Relaxed structures: Co3Al2Si

In Co3Al2Si, every Co atom was replaced by Fe, Ni or Ru. Each began in the structure of Co3Al2Si, and the atoms and the lattice relaxed within its symmetry.

Co3Al2Si (P4/mmm), spin-polarized, relaxed in BEEF-vdW (VASP):
{"group": "P4/mmm", "cell": {"a": 2.822, "c": 8.561}, "sites": [["Al", "2h", 0.5, 0.5, 0.1678], ["Co", "1a", 0, 0, 0], ["Co", "2g", 0, 0, 0.3468], ["Si", "1d", 0.5, 0.5, 0.5]]}

Co3Al2Si (P4/mmm), spin-polarized, relaxed in HSE06 (our DFT code):
{"group": "P4/mmm", "cell": {"a": 2.799, "c": 8.472}, "sites": [["Al", "2h", 0.5, 0.5, 0.1677], ["Co", "1a", 0, 0, 0], ["Co", "2g", 0, 0, 0.3476], ["Si", "1d", 0.5, 0.5, 0.5]]}

Co3Al2Si (P4/mmm), spin-polarized, relaxed in HSE12 (our DFT code) (doubtful):
{"group": "P4/mmm", "cell": {"a": 2.804, "c": 8.492}, "sites": [["Al", "2h", 0.5, 0.5, 0.169], ["Co", "1a", 0, 0, 0], ["Co", "2g", 0, 0, 0.3482], ["Si", "1d", 0.5, 0.5, 0.5]]}

Fe3Al2Si (P4/mmm), spin-polarized, relaxed in PBEsol (our DFT code) (doubtful: it relaxed to a cell whose proportions differ from the given one's by over 8%):
{"group": "P4/mmm", "cell": {"a": 2.796, "c": 8.45}, "sites": [["Al", "2h", 0.5, 0.5, 0.1704], ["Fe", "1a", 0, 0, 0], ["Fe", "2g", 0, 0, 0.3462], ["Si", "1d", 0.5, 0.5, 0.5]]}

Fe3Al2Si (P4/mmm), spin-polarized, relaxed in BEEF-vdW (VASP) (doubtful: it relaxed to a cell whose proportions differ from the given one's by over 8%):
{"group": "P4/mmm", "cell": {"a": 2.826, "c": 8.54}, "sites": [["Al", "2h", 0.5, 0.5, 0.1714], ["Fe", "1a", 0, 0, 0], ["Fe", "2g", 0, 0, 0.3461], ["Si", "1d", 0.5, 0.5, 0.5]]}

Fe3Al2Si (P4/mmm), spin-polarized, relaxed in HSE12 (our DFT code) (doubtful):
{"group": "P4/mmm", "cell": {"a": 2.752, "c": 9.208}, "sites": [["Al", "2h", 0.5, 0.5, 0.2038], ["Fe", "1a", 0, 0, 0], ["Fe", "2g", 0, 0, 0.357], ["Si", "1d", 0.5, 0.5, 0.5]]}

Ni3Al2Si (P4/mmm), relaxed in PBEsol (our DFT code):
{"group": "P4/mmm", "cell": {"a": 2.839, "c": 8.502}, "sites": [["Al", "2h", 0.5, 0.5, 0.168], ["Ni", "1a", 0, 0, 0], ["Ni", "2g", 0, 0, 0.349], ["Si", "1d", 0.5, 0.5, 0.5]]}

Ni3Al2Si (P4/mmm), relaxed in BEEF-vdW (VASP):
{"group": "P4/mmm", "cell": {"a": 2.877, "c": 8.584}, "sites": [["Al", "2h", 0.5, 0.5, 0.1682], ["Ni", "1a", 0, 0, 0], ["Ni", "2g", 0, 0, 0.3483], ["Si", "1d", 0.5, 0.5, 0.5]]}

Ni3Al2Si (P4/mmm), relaxed in HSE12 (our DFT code):
{"group": "P4/mmm", "cell": {"a": 2.832, "c": 8.507}, "sites": [["Al", "2h", 0.5, 0.5, 0.168], ["Ni", "1a", 0, 0, 0], ["Ni", "2g", 0, 0, 0.3498], ["Si", "1d", 0.5, 0.5, 0.5]]}

Ru3Al2Si (P4/mmm), relaxed in PBEsol (our DFT code):
{"group": "P4/mmm", "cell": {"a": 2.944, "c": 8.881}, "sites": [["Al", "2h", 0.5, 0.5, 0.1663], ["Ru", "1a", 0, 0, 0], ["Ru", "2g", 0, 0, 0.3435], ["Si", "1d", 0.5, 0.5, 0.5]]}

Ru3Al2Si (P4/mmm), relaxed in BEEF-vdW (VASP):
{"group": "P4/mmm", "cell": {"a": 2.975, "c": 8.974}, "sites": [["Al", "2h", 0.5, 0.5, 0.1665], ["Ru", "1a", 0, 0, 0], ["Ru", "2g", 0, 0, 0.3436], ["Si", "1d", 0.5, 0.5, 0.5]]}

Ru3Al2Si (P4/mmm), relaxed in HSE06 (our DFT code):
{"group": "P4/mmm", "cell": {"a": 2.935, "c": 8.886}, "sites": [["Al", "2h", 0.5, 0.5, 0.1668], ["Ru", "1a", 0, 0, 0], ["Ru", "2g", 0, 0, 0.3434], ["Si", "1d", 0.5, 0.5, 0.5]]}

Ru3Al2Si (P4/mmm), relaxed in HSE12 (our DFT code):
{"group": "P4/mmm", "cell": {"a": 2.931, "c": 8.861}, "sites": [["Al", "2h", 0.5, 0.5, 0.1661], ["Ru", "1a", 0, 0, 0], ["Ru", "2g", 0, 0, 0.3433], ["Si", "1d", 0.5, 0.5, 0.5]]}

Ru3Al2Si (P4/mmm), held on the lattice of Co3Al2Si, relaxed in r2SCAN (our DFT code):
{"group": "P4/mmm", "cell": {"a": 2.795, "c": 8.476}, "sites": [["Al", "2h", 0.5, 0.5, 0.1666], ["Ru", "1a", 0, 0, 0], ["Ru", "2g", 0, 0, 0.3405], ["Si", "1d", 0.5, 0.5, 0.5]]}

Ru3Al2Si (P4/mmm), held on the lattice of Co3Al2Si, relaxed in PBEsol (our DFT code):
{"group": "P4/mmm", "cell": {"a": 2.785, "c": 8.491}, "sites": [["Al", "2h", 0.5, 0.5, 0.1666], ["Ru", "1a", 0, 0, 0], ["Ru", "2g", 0, 0, 0.3406], ["Si", "1d", 0.5, 0.5, 0.5]]}

Ru3Al2Si (P4/mmm), held on the lattice of Co3Al2Si, relaxed in BEEF-vdW (VASP):
{"group": "P4/mmm", "cell": {"a": 2.822, "c": 8.561}, "sites": [["Al", "2h", 0.5, 0.5, 0.1668], ["Ru", "1a", 0, 0, 0], ["Ru", "2g", 0, 0, 0.3408], ["Si", "1d", 0.5, 0.5, 0.5]]}

Ru3Al2Si (P4/mmm), held on the lattice of Co3Al2Si, relaxed in HSE12 (our DFT code):
{"group": "P4/mmm", "cell": {"a": 2.803, "c": 8.496}, "sites": [["Al", "2h", 0.5, 0.5, 0.1671], ["Ru", "1a", 0, 0, 0], ["Ru", "2g", 0, 0, 0.3408], ["Si", "1d", 0.5, 0.5, 0.5]]}
